Crystal record: PtNi3Ge2Si2 (Amm2)

The starting structure is that of NiSi (Pmmn), with 1/2 of the Si replaced by Ge and 1/4 of the Ni replaced by Pt in one ordered arrangement.

The geometry is from PBE (420 eV cutoff) under symmetry constraints. Values from the machine-learned potential PET-OMat-S and r2SCAN follow a separate relaxation.

Computing times, on virtual CPUs of a shared Intel Xeon (Granite Rapids) server
Method | k-points | One run
PBE | 11×7×7 | 91 s on 2 CPUs
r2SCAN | 11×7×7 | 1.8 min on 2 CPUs
PET-OMat-S | n/a | under 1 s on 1 CPU
One run is the wall time to compute the 8-atom cell from scratch, at fixed geometry with those k-points, plus any analysis of its bands, orbitals and charges, which differs between methods.

The density of states is a broadened average over interpolated bands, and can be 20% or more from the value at the Fermi level itself. PBE: This metal's shear constants change too much with the k-mesh or smearing to give. The properties listed below are for a state with no moment on Ni.

Property | PBE | PET-OMat-S | r2SCAN
Formation energy (eV/atom) | −0.330 | −0.330 | −0.286
Bulk modulus (GPa) | 151 | 151 | n/a
Density of states within 0.4 eV of E_F (states/eV per atom) | 0.30 | n/a | 0.27

At 0 K, PBE finds no imaginary vibration at the zone centre.

The crystal is orthorhombic (Amm2). Its primitive cell in JSON:
{"lattice_angstrom": [[-3.3598, 0.0, 0.0], [0.0, 3.2616, -4.8808], [0.0, -3.2616, -4.8808]], "species": ["Si", "Si", "Ni", "Ni", "Ni", "Ge", "Ge", "Pt"], "fractional": [[0.5, 0.1582, 0.6777], [0.5, 0.6777, 0.1582], [0.5, 0.9138, 0.4242], [0.0, 0.8315, 0.8315], [0.5, 0.4242, 0.9138], [0.0, 0.075, 0.075], [0.0, 0.5885, 0.5885], [0.0, 0.3312, 0.3312]]}